Crystal record: Sn3SiGe3C (R3m)

Sn3SiGe3C was modelled from SiGe (F-43m) by replacing 75% of the Si by Sn in an ordered pattern, then replacing 25% of the Ge by C in an ordered pattern.

Method
Structure relaxed by PBE in a DFT program. Relaxed separately: the machine-learned potential PET-OMat-S.

Computing times, on virtual CPUs of a shared Intel Xeon (Granite Rapids) server
Method | k-points | One run
PBE | 6×6×6 | 99 s on 1 CPU
PET-OMat-S | n/a | under 1 s on 1 CPU
One run is the wall time to compute the 8-atom cell from scratch, at fixed geometry with those k-points, plus any analysis of its bands, orbitals and charges, which differs between methods.

The formation energy's elemental references include diamond-cubic C. The hardness isn't simulated, but is estimated as 0.151 times the shear modulus, by Teter's empirical rule. In tests on known covalent crystals, that was typically within 20% of the measured hardness, and at times 50% off. It leaves out the hardening of real samples by alloying, dopants and other defects.

Properties
Property | PBE | PET-OMat-S
Formation energy (eV/atom) | 0.348 | 0.329
Volume per atom (Å³) | 23.92 | 23.90
Bulk modulus (GPa) | 61 | 60
Vickers hardness estimate (GPa) | 4.6 | 4.8
Shear modulus (GPa) | 30 | 32
Debye temperature from elasticity (K) | 275 | 282

It has no band gap in PBE.

Stability
At 0 K, PBE finds no imaginary vibration at the zone centre. In PBE it is unstable against its elements.

Structure
The crystal is trigonal, R3m (No. 160, hexagonal axes), with a = 8.196 Å, c = 9.866 Å. Its sites are Sn 9b (0.3075, 0.1537, 0.180); Si 3a (0, 0, 0.463); C 3a (0, 0, 0.262); Ge 9b (0.0278, 0.5139, 0.245). Si has 1 C at 1.98 and 3 Ge at 2.45 Å; Sn has 1 C at 2.33 and 3 Ge at 2.64 to 2.67 Å.